Relaxed structures: VGe3

One point defect at a time was put into VGe3: V vacancy; V-on-Ge antisite. The perfect cell has 32 atoms. Its lattice was held, and the atoms relaxed.

A neutral V vacancy in VGe3 (Pm-3n), 32-atom cell, spin-polarized, relaxed in PBE (GPAW):
{"group": "Im-3", "cell": {"a": 10.196}, "sites": [["Ge", "24g", 0, 0.1249, 0.2513], ["Ge", "24g", 0, 0.3761, 0.2506], ["V", "6b", 0, 0, 0.5], ["V", "8c", 0.25, 0.25, 0.25]]}

A neutral V-on-Ge antisite in VGe3 (Pm-3n), 32-atom cell, spin-polarized, relaxed in PBE (GPAW) (doubtful):
{"group": "I-4m2", "cell": {"a": 10.196, "c": 10.196}, "sites": [["Ge", "2b", 0, 0, 0.5], ["Ge", "2c", 0, 0.5, 0.25], ["Ge", "2d", 0, 0.5, 0.75], ["Ge", "4e", 0, 0, 0.2455], ["Ge", "4f", 0, 0.5, 0.5005], ["Ge", "16j", 0.1227, 0.2327, 0.1252], ["Ge", "16j", 0.1255, 0.245, 0.6251], ["V", "2a", 0, 0, 0], ["V", "8i", 0, 0.2579, 0.3791], ["V", "8i", 0, 0.2596, 0.8715]]}
